Relaxed structures: MgZnO2

The amount of Ag in MgZnO2 was varied, by putting it in place of one Mg atom (site 3 of 3) in cells of 36 and 24 atoms. In each cell the atoms and the lattice relaxed.

Ag substituting for Mg (site 3 of 3) in MgZnO2 (P3m1), 11.1% Ag, spin-polarized, relaxed in PBE (VASP):
{"group": "P31m", "cell": {"a": 5.736, "c": 15.797}, "sites": [["Ag", "1a", 0, 0, 0.3344], ["Mg", "1a", 0, 0, 0.6692], ["Mg", "2b", "1/3", "2/3", 0.3339], ["Mg", "2b", "1/3", "2/3", 0.6716], ["Mg", "3c", 0, 0.3318, 0.8346], ["O", "1a", 0, 0, 0.1913], ["O", "1a", 0, 0, 0.542], ["O", "1a", 0, 0, 0.8711], ["O", "2b", "1/3", "2/3", 0.2062], ["O", "2b", "1/3", "2/3", 0.5454], ["O", "2b", "1/3", "2/3", 0.8687], ["O", "3c", 0, 0.3319, 0.7084], ["O", "3c", 0, 0.3363, 0.0354], ["O", "3c", 0, 0.3689, 0.378], ["Zn", "1a", 0, 0, 0.9989], ["Zn", "2b", "1/3", "2/3", 0.9957], ["Zn", "3c", 0, 0.3362, 0.5029], ["Zn", "3c", 0, 0.3395, 0.1635]]}

Ag substituting for Mg (site 3 of 3) in MgZnO2 (P3m1), 16.7% Ag, spin-polarized, relaxed in PBE (VASP):
24
Lattice="3.3 0 0 -1.65 2.8579 0 0 0 31.9968" pbc="T T T"
O 1.65 0.953 1.913
Mg 0 0 2.462
O 0 0 4.46
Mg 1.65 0.953 5.049
O 1.65 0.953 7.054
Zn 0 0 7.702
O 0 0 9.679
Ag 1.65 0.953 10.782
O 1.65 0.953 13.035
Zn 0 0 13.629
O 0 0 15.659
Zn 1.65 0.953 16.271
O 1.65 0.953 18.287
Mg 0 0 18.835
O 0 0 20.833
Mg 1.65 0.953 21.421
O 1.65 0.953 23.425
Zn 0 0 24.056
O 0 0 26.068
Mg 1.65 0.953 26.622
O 1.65 0.953 28.627
Zn 0 0 29.257
O 0 0 31.28
Zn 1.65 0.953 31.894
